Crystal record: TaNb2P3 (P2/m)

TaNb2P3 was derived from TaNb2N3 (P2/m; itself made from NbN by substitution) by replacing N by P.

How was it computed?
r2SCAN: meta-GGA DFT (our DFT code), gave the structure
PBEsol: plane-wave DFT (our DFT code), relaxed for itself
PET-OMat-S: machine-learned potential, relaxed for itself

Computing times, on virtual CPUs of a shared Intel Xeon (Granite Rapids) server
Method | k-points | One run
r2SCAN (our DFT code) | 5×9×4 | 2.4 min on 2 CPUs
r2SCAN (VASP) | 5×9×4 | not given
PBEsol (our DFT code) | 5×9×4 | 3 min on 1 CPU
r2SCAN+rVV10 (our DFT code) | 5×9×4 | 72 s on 2 CPUs
PET-OMat-S | n/a | under 1 s on 1 CPU
One run is the wall time to compute the 12-atom cell from scratch, at fixed geometry with those k-points, plus any analysis of its bands, orbitals and charges, which differs between methods.

A machine-learned potential finds that this structure, once disturbed, distorts and gains at least 193 meV per atom. The density of states is a broadened average over interpolated bands, and can be 20% or more from the value at the Fermi level itself. The formation energy's elemental references include orthorhombic P.

Where are the atoms?
The crystal is monoclinic (P2/m). Its primitive cell in extended XYZ format, in Å:
12
Lattice="6.2488 0 -0.009 0 3.5733 0 -0.013 0 8.7742" pbc="T T T"
P 5.154 0 7.39
P 2.102 1.787 7.212
P 3.118 0 4.383
P 4.133 1.787 1.553
P -0.007 1.787 4.387
P 1.082 0 1.375
Nb 0.782 0 5.874
Nb 5.454 0 2.891
Nb 0 1.787 0
Nb 3.124 0 -0.005
Ta 4.286 1.787 5.92
Ta 1.95 1.787 2.845

What does the calculation predict?
Method | Formation energy (eV/atom) | Volume per atom (Å³) | Bulk modulus (GPa) | Density of states within 0.4 eV of E_F (states/eV per atom)
r2SCAN | −0.650 | 16.33 | n/a | 0.62
PBEsol | −0.642 | 15.92 | n/a | 0.64
PET-OMat-S | −0.549 | 16.52 | 163 | n/a

It has no band gap in r2SCAN, and the states at the Fermi level are mainly Nb d and Ta d.

What is known of its stability?
At 0 K, PET-OMat-S finds it unstable, with imaginary vibration at the zone centre (down to 126i cm⁻¹).